Relaxed structures: Rh4Sn5

One point defect at a time was put into Rh4Sn5: Rh vacancy (site 3 of 3); Sn-on-Rh antisite (site 3 of 3). The perfect cell has 36 atoms. Its lattice was held, and the atoms relaxed.

Rh4Sn5 (Fmmm), relaxed in r2SCAN:
{"group": "Fmmm", "cell": {"a": 5.661, "b": 9.635, "c": 25.732}, "sites": [["Rh", "8f", 0.25, 0.25, 0.25], ["Rh", "8i", 0, 0, 0.0854], ["Rh", "16j", 0.25, 0.25, 0.0814], ["Sn", "8h", 0, 0.1616, 0], ["Sn", "8i", 0, 0, 0.2842], ["Sn", "8i", 0, 0, 0.4069], ["Sn", "16m", 0, 0.1698, 0.1655]]}

Rh4Sn5 (Fmmm), relaxed in PBEsol:
{"group": "Fmmm", "cell": {"a": 5.613, "b": 9.56, "c": 25.716}, "sites": [["Rh", "8f", 0.25, 0.25, 0.25], ["Rh", "8i", 0, 0, 0.0849], ["Rh", "16j", 0.25, 0.25, 0.0816], ["Sn", "8h", 0, 0.1624, 0], ["Sn", "8i", 0, 0, 0.2848], ["Sn", "8i", 0, 0, 0.4073], ["Sn", "16m", 0, 0.1683, 0.1658]]}

A neutral Rh vacancy (site 3 of 3) in Rh4Sn5 (Fmmm), 36-atom cell, relaxed in r2SCAN:
35
Lattice="-5.6609 0 0 0 9.6347 0 0 -4.8173 -12.866" pbc="T T T"
Sn -5.636 -3.242 -12.827
Sn -2.856 -1.575 -12.827
Rh -1.415 -2.409 -10.772
Rh -4.246 2.409 -10.78
Rh -1.415 2.409 -10.767
Rh -2.931 -0.029 -10.669
Rh -5.56 4.847 -10.669
Sn -0.03 0.011 -10.463
Sn -2.8 4.806 -10.463
Sn -0.004 -3.154 -8.642
Sn -2.826 -1.664 -8.642
Sn -2.823 1.629 -8.611
Sn -0.007 3.189 -8.611
Sn -0.006 -0.006 -7.325
Sn -2.824 4.824 -7.325
Rh -4.246 -2.409 -6.495
Rh -4.246 2.409 -6.465
Rh -1.415 2.409 -6.406
Rh -1.415 7.226 -6.408
Sn -2.818 -0.01 -5.574
Sn -0.012 4.827 -5.574
Sn -2.845 6.446 -4.267
Sn -5.646 8.006 -4.267
Sn -5.639 1.648 -4.247
Sn -2.852 3.169 -4.247
Sn -2.831 -0.001 -2.386
Sn -5.66 4.818 -2.386
Rh -0.011 0.002 -2.193
Rh -2.819 4.816 -2.193
Rh -1.415 2.409 -2.088
Rh -4.246 7.226 -2.099
Rh -1.415 7.226 -2.094
Rh -4.246 2.409 -2.041
Sn -2.833 6.363 0
Sn -5.659 8.089 0

A neutral Rh vacancy (site 3 of 3) in Rh4Sn5 (Fmmm), 36-atom cell, relaxed in PBEsol:
35
Lattice="-5.6127 0 0 0 9.5599 0 0 -4.7799 -12.858" pbc="T T T"
Sn -5.585 -3.206 -12.816
Sn -2.835 -1.574 -12.816
Rh -1.403 -2.39 -10.762
Rh -4.21 2.39 -10.769
Rh -1.403 2.39 -10.755
Rh -2.899 -0.029 -10.673
Rh -5.52 4.808 -10.673
Sn -0.027 0.003 -10.47
Sn -2.779 4.777 -10.47
Sn -5.611 -3.137 -8.632
Sn -2.808 -1.643 -8.632
Sn -2.8 1.602 -8.598
Sn -0.007 3.178 -8.598
Sn -0.007 -0.004 -7.337
Sn -2.799 4.784 -7.337
Rh -4.21 -2.39 -6.483
Rh -4.21 2.39 -6.458
Rh -1.403 2.39 -6.403
Rh -1.403 7.17 -6.407
Sn -2.798 -0.01 -5.555
Sn -0.009 4.79 -5.555
Sn -5.592 1.621 -4.252
Sn -2.827 3.159 -4.252
Sn -2.82 6.382 -4.271
Sn -5.6 7.958 -4.271
Sn -2.808 0 -2.373
Sn -5.611 4.78 -2.373
Rh -0.012 0.002 -2.179
Rh -2.794 4.778 -2.179
Rh -1.403 2.39 -2.089
Rh -4.21 7.17 -2.101
Rh -1.403 7.17 -2.096
Rh -4.21 2.39 -2.047
Sn -2.808 6.321 0.001
Sn -5.611 8.019 0.001

A neutral Sn-on-Rh antisite (site 3 of 3) in Rh4Sn5 (Fmmm), 36-atom cell, relaxed in r2SCAN:
36
Lattice="-5.6609 0 0 0 9.6347 0 0 -4.8173 -12.866" pbc="T T T"
Sn -4.246 -2.409 -10.845
Rh -4.246 2.409 -10.773
Rh -1.415 2.409 -10.786
Rh -1.415 -2.409 -10.735
Rh -3.007 -0.077 -10.673
Rh -5.485 4.894 -10.673
Sn -0.139 0.135 -10.309
Sn -2.692 4.682 -10.309
Sn -2.83 1.624 -8.608
Sn 0 3.194 -8.608
Sn -2.706 -1.504 -8.448
Sn -0.124 6.321 -8.448
Sn -5.632 -0.009 -7.282
Sn -2.86 4.827 -7.282
Rh -4.246 -2.409 -6.49
Rh -4.246 2.409 -6.479
Rh -1.415 2.409 -6.431
Rh -1.415 7.226 -6.314
Sn -2.81 0.031 -5.533
Sn -0.02 4.786 -5.533
Sn -5.607 1.614 -4.306
Sn -2.884 3.203 -4.306
Sn -2.864 6.48 -4.258
Sn -5.628 7.972 -4.258
Sn -2.848 -0.004 -2.421
Sn -5.644 4.821 -2.421
Rh -0.019 -0.016 -2.256
Rh -1.415 2.409 -2.273
Rh -2.812 4.834 -2.256
Rh -4.246 2.409 -2.07
Rh -4.246 7.226 -2.09
Rh -1.415 7.226 -2.087
Sn -0.183 1.484 -0.139
Sn -2.648 3.334 -0.139
Sn -2.848 6.379 -0.006
Sn -5.644 8.073 -0.006

A neutral Sn-on-Rh antisite (site 3 of 3) in Rh4Sn5 (Fmmm), 36-atom cell, relaxed in PBEsol:
36
Lattice="-5.6127 0 0 0 9.5599 0 0 -4.7799 -12.858" pbc="T T T"
Sn -4.21 -2.39 -10.824
Rh -4.21 2.39 -10.763
Rh -1.403 2.39 -10.782
Rh -1.403 -2.39 -10.726
Rh -2.974 -0.069 -10.681
Rh -5.446 4.849 -10.681
Sn -0.139 0.13 -10.303
Sn -2.667 4.65 -10.303
Sn -2.805 1.604 -8.598
Sn -0.002 3.176 -8.598
Sn -2.685 -1.482 -8.442
Sn -0.121 6.262 -8.442
Sn -5.579 -0.009 -7.29
Sn -2.84 4.789 -7.29
Rh -4.21 -2.39 -6.483
Rh -4.21 2.39 -6.475
Rh -1.403 2.39 -6.431
Rh -1.403 7.17 -6.314
Sn -2.784 0.029 -5.509
Sn -0.022 4.751 -5.509
Sn -5.559 1.59 -4.311
Sn -2.861 3.189 -4.311
Sn -2.84 6.415 -4.264
Sn -5.579 7.925 -4.264
Sn -2.823 -0.003 -2.407
Sn -5.596 4.783 -2.407
Rh -1.403 2.39 -2.28
Rh -0.018 -0.016 -2.245
Rh -2.788 4.796 -2.245
Rh -4.21 2.39 -2.067
Rh -4.21 7.17 -2.095
Rh -1.403 7.17 -2.091
Sn -0.179 1.48 -0.137
Sn -2.627 3.3 -0.137
Sn -2.824 6.336 -0.009
Sn -5.595 8.003 -0.009
